Relaxed structures: NbIr2Rh

One point defect at a time was put into NbIr2Rh: Ir-on-Nb antisite; Rh-on-Ir antisite; C interstitial. The perfect cell has 32 atoms. Its lattice was held, and the atoms relaxed.

NbIr2Rh (P4/mmm), relaxed in r2SCAN:
{"group": "P4/mmm", "cell": {"a": 3.896, "c": 3.873}, "sites": [["Ir", "2e", 0, 0.5, 0.5], ["Nb", "1a", 0, 0, 0], ["Rh", "1c", 0.5, 0.5, 0]]}

NbIr2Rh (P4/mmm), relaxed in r2SCAN+SOC:
{"group": "P4/mmm", "cell": {"a": 3.894, "c": 3.877}, "sites": [["Ir", "2e", 0, 0.5, 0.5], ["Nb", "1a", 0, 0, 0], ["Rh", "1c", 0.5, 0.5, 0]]}

A neutral Ir-on-Nb antisite in NbIr2Rh (P4/mmm), 32-atom cell, relaxed in r2SCAN:
{"group": "I4/mmm", "cell": {"a": 7.792, "c": 15.494}, "sites": [["Ir", "2a", 0, 0, 0], ["Ir", "16n", 0, 0.2486, 0.1245], ["Ir", "16n", 0, 0.2496, 0.3751], ["Nb", "2b", 0, 0, 0.5], ["Nb", "4c", 0, 0.5, 0], ["Nb", "4d", 0, 0.5, 0.25], ["Nb", "4e", 0, 0, 0.2513], ["Rh", "8f", 0.25, 0.25, 0.25], ["Rh", "8h", 0.2478, 0.2478, 0]]}

A neutral Ir-on-Nb antisite in NbIr2Rh (P4/mmm), 32-atom cell, relaxed in PBEsol:
{"group": "I4/mmm", "cell": {"a": 7.749, "c": 15.435}, "sites": [["Ir", "2a", 0, 0, 0], ["Ir", "16n", 0, 0.2486, 0.1245], ["Ir", "16n", 0, 0.2497, 0.3751], ["Nb", "2b", 0, 0, 0.5], ["Nb", "4c", 0, 0.5, 0], ["Nb", "4d", 0, 0.5, 0.25], ["Nb", "4e", 0, 0, 0.2512], ["Rh", "8f", 0.25, 0.25, 0.25], ["Rh", "8h", 0.2479, 0.2479, 0]]}

A neutral Ir-on-Nb antisite in NbIr2Rh (P4/mmm), 32-atom cell, relaxed in r2SCAN+SOC:
{"group": "I4/mmm", "cell": {"a": 7.789, "c": 15.51}, "sites": [["Ir", "2a", 0, 0, 0], ["Ir", "16n", 0, 0.2489, 0.1246], ["Ir", "16n", 0, 0.2496, 0.3752], ["Nb", "2b", 0, 0, 0.5], ["Nb", "4c", 0, 0.5, 0], ["Nb", "4d", 0, 0.5, 0.25], ["Nb", "4e", 0, 0, 0.2511], ["Rh", "8f", 0.25, 0.25, 0.25], ["Rh", "8h", 0.2481, 0.2481, 0]]}

A neutral Rh-on-Ir antisite in NbIr2Rh (P4/mmm), 32-atom cell, relaxed in r2SCAN:
{"group": "Immm", "cell": {"a": 7.792, "b": 7.792, "c": 15.494}, "sites": [["Ir", "2a", 0, 0, 0], ["Ir", "2c", 0, 0, 0.5], ["Ir", "2d", 0, 0.5, 0], ["Ir", "4i", 0, 0, 0.2497], ["Ir", "4j", 0, 0.5, 0.2504], ["Ir", "8k", 0.25, 0.25, 0.25], ["Ir", "8n", 0.2499, 0.2497, 0.5], ["Nb", "8m", 0.2499, 0.5, 0.125], ["Nb", "8m", 0.25, 0.5, 0.3752], ["Rh", "2b", 0, 0.5, 0.5], ["Rh", "8l", 0, 0.2498, 0.3751], ["Rh", "8l", 0, 0.25, 0.1251]]}

A neutral Rh-on-Ir antisite in NbIr2Rh (P4/mmm), 32-atom cell, relaxed in PBEsol:
{"group": "Immm", "cell": {"a": 7.749, "b": 7.749, "c": 15.435}, "sites": [["Ir", "2b", 0, 0.5, 0.5], ["Ir", "2c", 0, 0, 0.5], ["Ir", "2d", 0, 0.5, 0], ["Ir", "4i", 0, 0, 0.2496], ["Ir", "4j", 0, 0.5, 0.2502], ["Ir", "8k", 0.25, 0.25, 0.25], ["Ir", "8n", 0.2499, 0.2503, 0], ["Nb", "8m", 0.2498, 0, 0.1248], ["Nb", "8m", 0.2499, 0, 0.375], ["Rh", "2a", 0, 0, 0], ["Rh", "8l", 0, 0.25, 0.3749], ["Rh", "8l", 0, 0.2502, 0.1249]]}

A neutral Rh-on-Ir antisite in NbIr2Rh (P4/mmm), 32-atom cell, relaxed in r2SCAN+SOC:
{"group": "Immm", "cell": {"a": 7.789, "b": 7.789, "c": 15.51}, "sites": [["Ir", "2b", 0, 0.5, 0.5], ["Ir", "2c", 0, 0, 0.5], ["Ir", "2d", 0, 0.5, 0], ["Ir", "4i", 0, 0, 0.2496], ["Ir", "4j", 0, 0.5, 0.2502], ["Ir", "8k", 0.25, 0.25, 0.25], ["Ir", "8n", 0.2499, 0.2504, 0], ["Nb", "8m", 0.2499, 0, 0.375], ["Nb", "8m", 0.2499, 0, 0.1248], ["Rh", "2a", 0, 0, 0], ["Rh", "8l", 0, 0.25, 0.3749], ["Rh", "8l", 0, 0.2502, 0.1249]]}

A neutral C interstitial in NbIr2Rh (P4/mmm), 32-atom cell, relaxed in r2SCAN:
{"group": "I4/mmm", "cell": {"a": 7.792, "c": 15.494}, "sites": [["C", "2b", 0, 0, 0.5], ["Ir", "8i", 0, 0.2494, 0], ["Ir", "8j", 0, 0.2582, 0.5], ["Ir", "16n", 0, 0.2502, 0.2502], ["Nb", "16m", 0.2452, 0.2452, 0.1271], ["Rh", "4e", 0, 0, 0.125], ["Rh", "4e", 0, 0, 0.3701], ["Rh", "8g", 0, 0.5, 0.1257]]}

A neutral C interstitial in NbIr2Rh (P4/mmm), 32-atom cell, relaxed in PBEsol:
{"group": "I4/mmm", "cell": {"a": 7.749, "c": 15.435}, "sites": [["C", "2b", 0, 0, 0.5], ["Ir", "8i", 0, 0.2492, 0], ["Ir", "8j", 0, 0.2589, 0.5], ["Ir", "16n", 0, 0.2503, 0.2502], ["Nb", "16m", 0.2455, 0.2455, 0.127], ["Rh", "4e", 0, 0, 0.125], ["Rh", "4e", 0, 0, 0.3701], ["Rh", "8g", 0, 0.5, 0.1258]]}

A neutral C interstitial in NbIr2Rh (P4/mmm), 32-atom cell, relaxed in r2SCAN+SOC:
{"group": "I4/mmm", "cell": {"a": 7.789, "c": 15.51}, "sites": [["C", "2b", 0, 0, 0.5], ["Ir", "8i", 0, 0.2494, 0], ["Ir", "8j", 0, 0.2583, 0.5], ["Ir", "16n", 0, 0.2503, 0.2502], ["Nb", "16m", 0.2452, 0.2452, 0.1271], ["Rh", "4e", 0, 0, 0.125], ["Rh", "4e", 0, 0, 0.3701], ["Rh", "8g", 0, 0.5, 0.1257]]}
